Computed properties of HfNbSn2O8 (P-4m2)

This crystal was derived from HfZrTi2O8 (P-4m2; itself made from HfO2 by substitution) by replacing Zr by Nb, then replacing Ti by Sn.

PBE: plane-wave DFT (VASP), gave the structure
MACE-MPA-0: machine-learned potential, relaxed for itself

Computing times, on virtual CPUs of a shared server
Method | k-points | One run
PBE (VASP) | 8×8×3 | 2.5 min on 2 CPUs
LAK (VASP) | 8×8×3 | 3.6 min on 6 CPUs
MACE-MPA-0 | n/a | under 1 s on 1 CPU
One run is the wall time to compute the 12-atom cell from scratch, at fixed geometry with those k-points, plus any analysis of its bands, orbitals and charges, which differs between methods.

A machine-learned potential finds that this structure, once disturbed, distorts and gains at least 55 meV per atom. The density of states is a broadened average over interpolated bands, and can be 20% or more from the value at the Fermi level itself. The orbitals' densities at the program's own Fermi level add up to more than the PBE density of states. Two such values in three are over 10% too low, and some by half.

The crystal is tetragonal, P-4m2 (No. 115), with a = 3.591 Å, c = 10.827 Å. Its sites are O 2g (0, 1/2, 0.3450), 2g (1/2, 0, 0.4098), 2g (1/2, 0, 0.1517), 2g (0, 1/2, 0.0822); Sn 2f (1/2, 1/2, 0.2529); Nb 1a (0, 0, 0); Hf 1d (0, 0, 1/2).

At 0 K, MACE-MPA-0 finds it unstable, with imaginary vibration at the zone centre (down to 56i cm⁻¹).

Formation energy (eV/atom): PBE gives −2.238, MACE-MPA-0 gives −2.395
Volume per atom (Å³): PBE gives 11.64, MACE-MPA-0 gives 11.79
Density of states within 0.4 eV of E_F (states/eV per atom): PBE gives 0.25

It has no band gap in PBE, and the states at the Fermi level are mainly Nb d and O p.